Relaxed structures: Mg2Cd2Te3Se

Biaxial strain was applied to Mg2Cd2Te3Se in the (001) plane. Positive strain is tensile. Indices refer to the conventional cell of the ordered crystal (C2). The atoms and the rest of the lattice relaxed, so that the only stress is the imposed one.

Mg2Cd2Te3Se (C2), -0.5% biaxial strain in the (001) plane, relaxed in PBEsol (VASP):
{"group": "C2", "cell": {"a": 14.131, "b": 6.313, "c": 6.383, "beta": 116.44}, "sites": [["Cd", "4c", 0.1223, 0.6143, 0.88], ["Mg", "4c", 0.118, 0.1392, 0.3521], ["Se", "2a", 0, 0.3708, 0], ["Te", "2b", 0, 0.8787, 0.5], ["Te", "4c", 0.2497, 0.8718, 0.2575]]}

Mg2Cd2Te3Se (C2), -1% biaxial strain in the (001) plane, relaxed in PBEsol (VASP):
{"group": "C2", "cell": {"a": 14.061, "b": 6.281, "c": 6.418, "beta": 116.39}, "sites": [["Cd", "4c", 0.1222, 0.6148, 0.8796], ["Mg", "4c", 0.118, 0.14, 0.3521], ["Se", "2a", 0, 0.3702, 0], ["Te", "2b", 0, 0.8786, 0.5], ["Te", "4c", 0.2496, 0.8708, 0.2573]]}

Mg2Cd2Te3Se (C2), -1.5% biaxial strain in the (001) plane, relaxed in PBEsol (VASP):
{"group": "C2", "cell": {"a": 13.99, "b": 6.25, "c": 6.452, "beta": 116.33}, "sites": [["Cd", "4c", 0.1221, 0.6154, 0.8791], ["Mg", "4c", 0.118, 0.1408, 0.352], ["Se", "2a", 0, 0.3695, 0], ["Te", "2b", 0, 0.8784, 0.5], ["Te", "4c", 0.2495, 0.8698, 0.2571]]}

Mg2Cd2Te3Se (C2), -1.5% biaxial strain in the (001) plane, other dimensions held, relaxed in PBEsol (VASP):
{"group": "C2", "cell": {"a": 13.989, "b": 6.25, "c": 6.329, "beta": 116.14}, "sites": [["Cd", "4c", 0.1224, 0.6148, 0.8792], ["Mg", "4c", 0.1178, 0.1401, 0.3513], ["Se", "2a", 0, 0.3706, 0], ["Te", "2b", 0, 0.8792, 0.5], ["Te", "4c", 0.2495, 0.8702, 0.2583]]}
